Computed properties of In3Al2As3P2 (R3m)

In3Al2As3P2 was built from In3Al2As3Sb2 (R3m; itself made from InAs by substitution) by replacing Sb by P.

We optimised the atoms and lattice with plane-wave PBE in VASP, keeping the symmetry. For comparison we relaxed it with the machine-learned potential PET-OMat-S and r2SCAN (VASP).

Computing times, on virtual CPUs of a shared server
Method | k-points | One run
PBE (VASP) | 7×7×7 | 3.9 min on 1 CPU
r2SCAN (VASP) | 7×7×7 | 4.9 min on 6 CPUs
PET-OMat-S | n/a | under 1 s on 1 CPU
One run is the wall time to compute the 10-atom cell from scratch, at fixed geometry with those k-points, plus any analysis of its bands, orbitals and charges, which differs between methods.

The formation energy's elemental references include orthorhombic P.

The crystal is trigonal (R3m). Its primitive cell in extended XYZ format, in Å:
10
Lattice="2.0881 -3.6167 0 4.1762 0 0 -2.0881 1.2056 17.1087" pbc="T T T"
Al 2.088 -1.206 16.408
Al 0 0 2.37
As 2.088 -1.206 13.94
As 4.176 -2.411 6.824
As 2.088 -1.206 3.142
In 0 0 12.936
In 4.176 -2.411 9.486
In 2.088 -1.206 5.816
P 4.176 -2.411 17.087
P 0 0 10.367

Property | Method and value
Band gap (eV) | PBE gives 0.35, r2SCAN gives 1.00
Formation energy (eV/atom) | PBE gives −0.323, PET-OMat-S gives −0.319, r2SCAN gives −0.465
Volume per atom (Å³) | PBE gives 25.84, PET-OMat-S gives 25.85, r2SCAN gives 25.08
Bulk modulus (GPa) | PET-OMat-S gives 58
Harmonic-mean electron mass (m_e) | PBE gives 0.042, r2SCAN gives 0.088
Harmonic-mean hole mass (m_e) | PBE gives 0.10, r2SCAN gives 0.19

In PBE the gap is direct; the valence edge is mainly As p.

At 0 K, PET-OMat-S finds no imaginary vibration in a supercell of 40 atoms.